Relaxed structures: TaC

The crystal structure of TaC was changed from P-62m to wurtzite, WC type, NiAs type or rocksalt. The composition was held, and the atoms and the lattice relaxed within each structure's symmetry.

TaC (P63/mmc), started as wurtzite, relaxed in LDA:
{"group": "P6_3/mmc", "cell": {"a": 3.656, "c": 4.362}, "sites": [["C", "2c", "1/3", "2/3", 0.25], ["Ta", "2d", "1/3", "2/3", 0.75]]}

TaC (P63/mmc), started as NiAs type, relaxed in LDA:
{"group": "P6_3/mmc", "cell": {"a": 3.086, "c": 5.489}, "sites": [["C", "2c", "1/3", "2/3", 0.25], ["Ta", "2a", 0, 0, 0]]}
